Relaxed structures from a DFT study of V on C's site in SiC (F-43m); V relaxed off the site, like an interstitial beside a vacancy

They can include metastable forms, forms that only their symmetry keeps from distorting, and reference structures, such as a clean host or a free molecule. Many lattices were held, and may come from another functional.

A supercell with the defect (31 C, 32 Si and 1 V atoms, charge +3), relaxed in r2SCAN:
64
Lattice="0 8.7081 0 -8.7081 0 0 0 0 8.7081" pbc="T T T"
C -3.256 1.077 1.077
C -5.453 3.257 1.092
C -1.152 3.302 1.064
C -3.272 5.437 1.079
C -7.632 5.453 1.077
C -5.407 7.557 1.064
C -1.073 7.636 1.105
V -6.722 1.987 1.986
Si -4.224 2.182 2.182
Si -0.256 2.206 2.206
Si -2.199 4.382 2.174
Si -6.527 4.485 2.182
Si -4.327 6.51 2.174
Si -0.022 6.516 2.182
Si -6.503 8.453 2.206
Si -2.193 8.688 2.182
C -5.453 1.092 3.256
C -1.152 1.064 3.302
C -7.617 3.257 3.256
C -3.254 3.281 3.281
C -1.102 5.439 3.26
C -5.428 5.455 3.281
C -7.645 7.557 3.302
C -3.27 7.607 3.26
Si -2.199 2.175 4.382
Si -4.345 4.364 4.364
Si -0.045 4.369 4.369
Si -6.535 6.51 4.382
Si -2.178 6.532 4.364
Si -4.34 8.664 4.369
Si -0.011 8.698 4.358
Si -6.527 2.182 4.485
C -3.272 1.079 5.437
C -1.102 3.26 5.439
C -7.63 5.437 5.437
C -3.264 5.445 5.445
C -5.449 7.607 5.439
C -1.088 7.621 5.447
C -7.632 1.077 5.453
C -5.428 3.281 5.455
Si -4.327 2.175 6.51
Si -0.022 2.182 6.515
Si -6.535 4.382 6.51
Si -2.178 4.365 6.531
Si -4.345 6.532 6.531
Si -0.012 6.535 6.534
Si -6.527 8.688 6.515
Si -2.174 8.697 6.534
C -5.407 1.064 7.557
C -1.073 1.105 7.636
C -7.645 3.302 7.557
C -3.27 3.26 7.607
C -5.449 5.439 7.607
C -1.088 5.448 7.621
C -7.604 7.636 7.636
C -3.262 7.621 7.621
Si -6.503 2.206 8.453
Si -2.193 2.182 8.687
Si -4.34 4.369 8.664
Si -0.011 4.358 8.698
Si -6.527 6.516 8.687
Si -2.174 6.535 8.697
Si -4.351 8.698 8.698
Si -0.016 8.693 8.693

A supercell with the defect (107 C, 108 Si and 1 V atoms, charge +3), relaxed in r2SCAN:
216
Lattice="0 13.0622 0 -13.0622 0 0 0 0 13.0622" pbc="T T T"
C -7.6 1.077 1.077
C -3.272 1.088 1.088
C -9.804 3.258 1.096
C -5.443 3.267 1.085
C -1.157 3.31 1.068
C -7.629 5.434 1.085
C -11.985 5.462 1.077
C -3.284 5.459 1.083
C -9.796 7.619 1.085
C -5.443 7.619 1.085
C -1.095 7.623 1.086
C -11.974 9.79 1.088
C -7.604 9.778 1.083
C -3.261 9.802 1.09
C -9.752 11.905 1.068
C -5.44 11.967 1.086
C -1.069 11.993 1.114
V -11.073 1.989 1.989
Si -8.565 2.183 2.183
Si -4.361 2.179 2.178
Si -0.261 2.211 2.21
Si -6.512 4.37 2.169
Si -2.226 4.388 2.182
Si -10.879 4.498 2.183
Si -4.361 6.542 2.176
Si -8.693 6.55 2.169
Si -0.017 6.552 2.179
Si -10.884 8.701 2.178
Si -6.52 8.701 2.176
Si -2.186 8.705 2.178
Si -8.674 10.837 2.182
Si -0.013 10.848 2.185
Si -4.357 10.876 2.178
Si -10.851 12.802 2.21
Si -6.51 13.045 2.179
Si -2.215 13.049 2.185
C -9.803 1.095 3.259
C -5.443 1.085 3.267
C -1.156 1.068 3.31
C -11.967 3.259 3.259
C -7.597 3.282 3.282
C -3.278 3.27 3.27
C -5.444 5.448 3.266
C -1.097 5.446 3.259
C -9.78 5.465 3.282
C -11.977 7.619 3.267
C -7.614 7.618 3.266
C -3.27 7.62 3.265
C -9.793 9.784 3.27
C -5.443 9.792 3.265
C -1.099 9.786 3.271
C -11.994 11.906 3.31
C -7.617 11.965 3.259
C -3.276 11.963 3.271
Si -6.512 2.17 4.369
Si -2.225 2.182 4.388
Si -8.694 4.368 4.368
Si -4.363 4.361 4.36
Si -0.049 4.376 4.376
Si -6.527 6.535 4.357
Si -2.19 6.54 4.362
Si -10.892 6.55 4.369
Si -8.702 8.699 4.36
Si -4.355 8.707 4.359
Si -0.007 8.703 4.362
Si -10.88 10.837 4.388
Si -6.523 10.873 4.362
Si -2.185 10.878 4.36
Si -8.686 13.013 4.376
Si -0.014 13.048 4.368
Si -4.359 13.055 4.362
Si -10.88 2.182 4.498
C -7.628 1.085 5.434
C -5.444 3.266 5.448
C -1.098 3.258 5.446
C -11.977 5.434 5.434
C -7.617 5.445 5.445
C -3.27 5.443 5.443
C -9.797 7.618 5.448
C -5.443 7.619 5.444
C -1.094 7.618 5.445
C -7.619 9.792 5.443
C -3.267 9.795 5.446
C -9.804 11.964 5.446
C -5.445 11.968 5.445
C -1.093 11.969 5.447
C -11.986 1.076 5.462
C -3.284 1.083 5.459
C -9.781 3.281 5.465
C -11.979 9.778 5.459
Si -4.361 2.176 6.542
Si -6.527 4.358 6.535
Si -2.19 4.362 6.539
Si -8.705 6.535 6.535
Si -4.356 6.535 6.535
Si -0.011 6.536 6.536
Si -10.886 8.701 6.542
Si -6.527 8.706 6.535
Si -2.182 8.709 6.537
Si -8.701 10.873 6.539
Si -4.353 10.881 6.537
Si -0.005 10.877 6.538
Si -6.526 13.051 6.536
Si -2.185 13.058 6.538
Si -8.693 2.17 6.55
Si -0.017 2.179 6.552
Si -10.892 4.369 6.55
Si -10.883 13.045 6.552
C -9.796 1.085 7.619
C -5.443 1.085 7.619
C -1.095 1.085 7.623
C -11.977 3.266 7.619
C -7.614 3.266 7.618
C -3.271 3.265 7.62
C -9.797 5.448 7.618
C -5.443 5.444 7.62
C -1.094 5.444 7.618
C -11.977 7.619 7.619
C -7.618 7.619 7.62
C -3.267 7.621 7.621
C -9.797 9.792 7.62
C -5.441 9.795 7.621
C -1.091 9.797 7.624
C -11.977 11.967 7.623
C -7.618 11.968 7.618
C -3.265 11.971 7.624
Si -10.884 2.179 8.701
Si -6.521 2.176 8.701
Si -2.186 2.179 8.705
Si -8.702 4.361 8.699
Si -4.355 4.359 8.707
Si -0.007 4.362 8.703
Si -10.886 6.542 8.701
Si -6.527 6.535 8.706
Si -2.182 6.537 8.709
Si -8.703 8.707 8.707
Si -4.353 8.709 8.709
Si -0.005 8.71 8.71
Si -10.884 10.876 8.705
Si -6.525 10.881 8.709
Si -2.179 10.883 8.711
Si -8.7 13.055 8.703
Si -4.352 13.057 8.71
Si -0.004 13.058 8.704
C -11.974 1.088 9.79
C -7.604 1.084 9.778
C -3.26 1.09 9.802
C -9.793 3.27 9.784
C -5.443 3.265 9.792
C -1.099 3.271 9.786
C -7.619 5.443 9.792
C -3.267 5.446 9.795
C -11.979 5.458 9.778
C -9.797 7.619 9.792
C -5.441 7.621 9.795
C -1.091 7.624 9.797
C -11.972 9.802 9.802
C -7.616 9.795 9.795
C -3.264 9.799 9.799
C -9.792 11.963 9.786
C -5.438 11.971 9.797
C -1.084 11.978 9.804
Si -8.674 2.182 10.837
Si -0.013 2.186 10.847
Si -10.88 4.388 10.837
Si -10.877 13.049 10.847
Si -4.357 2.179 10.876
Si -6.523 4.362 10.872
Si -2.184 4.36 10.878
Si -8.7 6.539 10.872
Si -4.353 6.537 10.88
Si -0.004 6.538 10.877
Si -10.883 8.705 10.876
Si -6.525 8.709 10.88
Si -2.179 8.711 10.883
Si -8.702 10.878 10.878
Si -4.351 10.883 10.883
Si -0.005 10.885 10.885
Si -6.524 13.058 10.877
Si -2.177 13.057 10.885
C -9.752 1.069 11.906
C -11.994 3.31 11.906
C -5.439 1.086 11.967
C -1.069 1.114 11.993
C -7.617 3.259 11.965
C -3.276 3.271 11.963
C -9.803 5.445 11.965
C -5.445 5.444 11.968
C -1.093 5.447 11.969
C -11.977 7.623 11.967
C -7.618 7.618 11.968
C -3.265 7.624 11.971
C -9.792 9.786 11.963
C -5.438 9.797 11.971
C -1.084 9.803 11.978
C -11.948 11.993 11.993
C -7.615 11.97 11.969
C -3.259 11.978 11.978
Si -10.853 2.209 12.802
Si -6.51 2.179 13.045
Si -2.215 2.186 13.049
Si -8.687 4.375 13.014
Si -0.014 4.368 13.048
Si -10.883 6.552 13.045
Si -10.877 10.847 13.049
Si -8.695 13.048 13.048
Si -0.024 13.038 13.038
Si -4.359 4.362 13.054
Si -6.527 6.536 13.051
Si -2.185 6.538 13.057
Si -8.7 8.703 13.054
Si -4.352 8.71 13.057
Si -0.004 8.705 13.058
Si -6.524 10.877 13.057
Si -2.177 10.885 13.057
Si -4.358 13.058 13.058

A supercell with the defect (31 C, 32 Si and 1 V atoms, charge +3), relaxed in HSE06 with r2SCAN's correction to the forces for the k-mesh:
64
Lattice="0 8.6873 0 -8.6873 0 0 0 0 8.6873" pbc="T T T"
C -3.247 1.073 1.075
C -5.442 3.245 1.088
C -1.147 3.291 1.062
C -7.615 5.44 1.075
C -3.265 5.423 1.077
C -5.396 7.54 1.062
C -1.07 7.618 1.104
V -6.7 1.987 1.987
Si -4.211 2.178 2.176
Si -0.25 2.202 2.202
Si -2.191 4.372 2.168
Si -6.51 4.476 2.176
Si -4.315 6.496 2.168
Si -0.02 6.501 2.176
Si -6.485 8.438 2.202
Si -2.187 8.668 2.176
C -5.442 1.086 3.247
C -7.601 3.245 3.247
C -1.148 1.06 3.294
C -3.246 3.272 3.274
C -5.415 5.441 3.274
C -1.099 5.425 3.253
C -7.627 7.54 3.294
C -3.262 7.588 3.253
Si -0.009 8.678 4.346
Si -2.192 2.17 4.37
Si -4.332 4.355 4.353
Si -0.043 4.358 4.356
Si -6.517 6.495 4.37
Si -2.171 6.517 4.352
Si -4.329 8.645 4.356
Si -6.509 2.178 4.474
C -7.614 1.073 5.442
C -3.265 1.075 5.424
C -5.415 3.272 5.443
C -1.099 3.251 5.427
C -7.613 5.422 5.424
C -3.256 5.432 5.433
C -5.436 7.588 5.427
C -1.085 7.602 5.435
Si -4.315 2.17 6.494
Si -0.02 2.178 6.499
Si -6.517 4.372 6.494
Si -2.17 4.355 6.515
Si -4.333 6.517 6.515
Si -0.01 6.519 6.518
Si -6.51 8.668 6.499
Si -2.168 8.678 6.518
C -5.395 1.06 7.541
C -7.627 3.292 7.541
C -1.069 1.102 7.619
C -3.262 3.251 7.59
C -5.436 5.425 7.59
C -1.085 5.433 7.605
C -7.586 7.618 7.619
C -3.254 7.602 7.605
Si -6.483 2.204 8.434
Si -4.329 4.359 8.643
Si -2.186 2.177 8.666
Si -0.009 4.348 8.677
Si -6.51 6.501 8.666
Si -2.168 6.519 8.676
Si -4.34 8.678 8.677
Si -0.019 8.668 8.666

A supercell with the defect (31 C, 32 Si and 1 V atoms, charge +3), relaxed in PBEsol with r2SCAN's correction to the forces for the k-mesh:
64
Lattice="0 8.7165 0 -8.7165 0 0 0 0 8.7165" pbc="T T T"
C -3.258 1.075 1.076
C -5.461 3.256 1.094
C -1.154 3.303 1.066
C -3.276 5.44 1.08
C -7.642 5.458 1.076
C -5.413 7.563 1.066
C -1.073 7.644 1.107
V -6.705 2.012 2.013
Si -4.221 2.184 2.184
Si -0.242 2.194 2.192
Si -2.198 4.385 2.174
Si -6.533 4.496 2.184
Si -4.331 6.518 2.174
Si -0.02 6.523 2.183
Si -6.522 8.475 2.191
Si -2.194 8.697 2.183
C -5.46 1.093 3.259
C -1.153 1.064 3.305
C -7.624 3.257 3.259
C -3.256 3.285 3.286
C -1.104 5.444 3.263
C -5.432 5.461 3.286
C -7.652 7.564 3.305
C -3.273 7.613 3.263
Si -2.198 2.176 4.383
Si -4.346 4.371 4.369
Si -0.045 4.372 4.37
Si -6.54 6.518 4.383
Si -2.177 6.539 4.368
Si -4.345 8.672 4.37
Si -0.009 8.707 4.357
Si -6.532 2.185 4.493
C -3.276 1.078 5.442
C -1.104 3.262 5.446
C -7.638 5.44 5.442
C -5.455 7.612 5.446
C -7.642 1.074 5.46
C -5.431 3.285 5.462
C -3.266 5.45 5.452
C -1.088 7.628 5.453
Si -4.331 2.176 6.516
Si -0.02 2.185 6.521
Si -6.54 4.385 6.516
Si -2.177 4.37 6.537
Si -4.347 6.539 6.537
Si -0.01 6.542 6.54
Si -6.532 8.696 6.521
Si -2.174 8.707 6.54
C -5.413 1.064 7.565
C -1.073 1.105 7.646
C -7.653 3.303 7.565
C -3.273 3.262 7.615
C -5.455 5.444 7.615
C -1.088 5.452 7.63
C -7.612 7.644 7.646
C -3.265 7.628 7.63
Si -6.523 2.194 8.472
Si -2.194 2.185 8.695
Si -4.345 4.371 8.67
Si -0.009 4.359 8.705
Si -6.532 6.523 8.695
Si -2.174 6.542 8.705
Si -4.358 8.707 8.705
Si -0.009 8.707 8.706
